Computed properties of Mg4Pt2Ga3 (C2/m)

The starting structure is a calculated one from the Alexandria database (agm005616400).

How was it computed?
Our DFT code relaxed the cell in r2SCAN, with our DFT code's soft PAW datasets, plane waves to 500 eV, Gaussian smearing of 0.1 eV. A copy was also relaxed with PBEsol (our DFT code) and the machine-learned potential MACE-MPA-0.

Computing times, on virtual CPUs of a shared AMD EPYC server
Method | k-points | One run
r2SCAN (our DFT code) | 8×8×6 | 1.9 min on 1 CPU
r2SCAN (VASP) | 8×8×6 | not given
PBEsol (our DFT code) | 8×8×6 | 70 s on 1 CPU
OFR2 (VASP) | 8×8×6 | not given
r2SCAN+D3(BJ)-ATM (our DFT code) | 8×8×6 | 88 s on 1 CPU
HSE06 (our DFT code) | 8×8×6 | 66 s on 8 CPUs
MACE-MPA-0 | n/a | under 1 s on 1 CPU
One run is the wall time to compute the 9-atom cell from scratch, at fixed geometry with those k-points, plus any analysis of its bands, orbitals and charges, which differs between methods.

The density of states is a broadened average over interpolated bands, and can be 20% or more from the value at the Fermi level itself.

Where are the atoms?
The crystal is monoclinic (C2/m). Its primitive cell in JSON:
{"lattice_angstrom": [[6.8897, -2.1257, 0.0224], [6.8897, 2.1257, 0.0224], [-0.8386, 0.0, 5.453]], "species": ["Mg", "Mg", "Mg", "Mg", "Ga", "Ga", "Ga", "Pt", "Pt"], "fractional": [[0.2135, 0.2135, 0.1822], [0.7865, 0.7865, 0.8178], [0.4136, 0.4136, 0.6273], [0.5864, 0.5864, 0.3727], [0.0, 0.0, 0.0], [0.1444, 0.1444, 0.6692], [0.8556, 0.8556, 0.3308], [0.4024, 0.4024, 0.1092], [0.5976, 0.5976, 0.8908]]}

What is known of its stability?
At 0 K, PBEsol finds no imaginary vibration at the zone centre, though MACE-MPA-0 finds a vibration that is very soft or unstable.

What does the calculation predict?
Method | Formation energy (eV/atom) | Volume per atom (Å³) | Bulk modulus (GPa) | Density of states at E_F (states/eV per atom)
r2SCAN | −0.567 | 17.76 | n/a | 0.24
PBEsol | −0.528 | 17.64 | 80 | 0.25
MACE-MPA-0 | −0.523 | 18.23 | 71 | n/a

It has no band gap in r2SCAN. It has none in HSE06 either.